Relaxed structures: Sc2InAlN4

Biaxial strain was applied to Sc2InAlN4 in the (100) plane. Positive strain is tensile. The atoms and the rest of the lattice relaxed, so that the only stress is the imposed one.

Sc2InAlN4 (I-4m2), relaxed in PBEsol (VASP):
{"group": "I-4m2", "cell": {"a": 4.479, "c": 8.744}, "sites": [["Al", "2b", 0, 0, 0.5], ["In", "2d", 0, 0.5, 0.75], ["N", "4e", 0, 0, 0.2649], ["N", "4f", 0, 0.5, 0.0062], ["Sc", "2a", 0, 0, 0], ["Sc", "2c", 0, 0.5, 0.25]]}

Sc2InAlN4 (I-4m2), -0.8% biaxial strain in the (100) plane, relaxed in PBEsol (VASP):
{"group": "Imm2", "cell": {"a": 4.443, "b": 4.508, "c": 8.674}, "sites": [["Al", "2a", 0, 0, 0.4999], ["In", "2b", 0, 0.5, 0.2501], ["N", "2a", 0, 0, 0.2646], ["N", "2a", 0, 0, 0.7349], ["N", "2b", 0, 0.5, 0.5062], ["N", "2b", 0, 0.5, 0.9942], ["Sc", "2a", 0, 0, 0], ["Sc", "2b", 0, 0.5, 0.7501]]}

Sc2InAlN4 (I-4m2), +0.8% biaxial strain in the (100) plane, relaxed in PBEsol (VASP):
{"group": "Imm2", "cell": {"a": 4.451, "b": 4.515, "c": 8.813}, "sites": [["Al", "2a", 0, 0, 0.4999], ["In", "2b", 0, 0.5, 0.2501], ["N", "2a", 0, 0, 0.2648], ["N", "2a", 0, 0, 0.7347], ["N", "2b", 0, 0.5, 0.5066], ["N", "2b", 0, 0.5, 0.9938], ["Sc", "2a", 0, 0, 0], ["Sc", "2b", 0, 0.5, 0.7501]]}

Sc2InAlN4 (I-4m2), +1.6% biaxial strain in the (100) plane, relaxed in PBEsol (VASP):
{"group": "Imm2", "cell": {"a": 4.424, "b": 4.551, "c": 8.883}, "sites": [["Al", "2a", 0, 0, 0.4998], ["In", "2b", 0, 0.5, 0.2502], ["N", "2a", 0, 0, 0.2647], ["N", "2a", 0, 0, 0.7343], ["N", "2b", 0, 0.5, 0.507], ["N", "2b", 0, 0.5, 0.9937], ["Sc", "2a", 0, 0, 0.0001], ["Sc", "2b", 0, 0.5, 0.7502]]}

Sc2InAlN4 (I-4m2), +1.6% biaxial strain in the (100) plane, other dimensions held, relaxed in PBEsol (VASP):
{"group": "Imm2", "cell": {"a": 4.479, "b": 4.551, "c": 8.883}, "sites": [["Al", "2a", 0, 0, 0.4999], ["In", "2b", 0, 0.5, 0.2501], ["N", "2a", 0, 0, 0.2649], ["N", "2a", 0, 0, 0.7346], ["N", "2b", 0, 0.5, 0.5067], ["N", "2b", 0, 0.5, 0.9937], ["Sc", "2a", 0, 0, 0.0001], ["Sc", "2b", 0, 0.5, 0.7501]]}
